Crystal record: ZrI2Cl (Amm2)

The starting structure is a calculated one from the Open Quantum Materials Database.

Structure relaxed by r2SCAN+D3(BJ) in our DFT code. Relaxed separately: rVV10 (our DFT code) and the machine-learned potential PET-OMat-S+D3(BJ).

Computing times, on virtual CPUs of a shared AMD EPYC server
Method | k-points | One run
r2SCAN+D3(BJ) (our DFT code) | 6×6×6 | 81 s on 2 CPUs
r2SCAN+D3(BJ) (VASP) | 6×6×6 | not given
rVV10 (our DFT code) | 6×6×6 | 1.7 min on 1 CPU
r2SCAN+D3(BJ)-ATM (our DFT code) | 6×6×6 | 78 s on 1 CPU
HISS (our DFT code) | 2×2×2 | 68 s on 1 CPU
HSE06+D3(BJ) (VASP) | 2×2×2 | not given
PET-OMat-S+D3(BJ) | n/a | under 1 s on 1 CPU
One run is the wall time to compute the 8-atom cell from scratch, at fixed geometry with those k-points, plus any analysis of its bands, orbitals and charges, which differs between methods.

The formation energy's elemental references include the I2 molecule. The density of states is a broadened average over interpolated bands, and can be 20% or more from the value at the Fermi level itself.

Formation energy (eV/atom): r2SCAN+D3(BJ) gives −1.619, rVV10 gives −1.514, PET-OMat-S+D3(BJ) gives −1.523
Bulk modulus (GPa): rVV10 gives 15, PET-OMat-S+D3(BJ) gives 13
Density of states within 0.4 eV of E_F (states/eV per atom): rVV10 gives 0.63
Shear modulus (GPa): rVV10 gives 7, PET-OMat-S+D3(BJ) gives 6

At 0 K, rVV10 finds no imaginary vibration at the zone centre.

The crystal is orthorhombic (Amm2). Its primitive cell in extended XYZ format, in Å:
8
Lattice="6.4238 0 0 0 6.1653 3.6588 0 -6.1653 3.6588" pbc="T T T"
Cl 3.212 1.753 1.085
Cl 3.212 -1.753 1.085
Zr 1.726 0 0
Zr 4.697 0 0
I 0 0 2.388
I 3.212 0 4.856
I 0 -4.066 2.577
I 0 4.066 2.577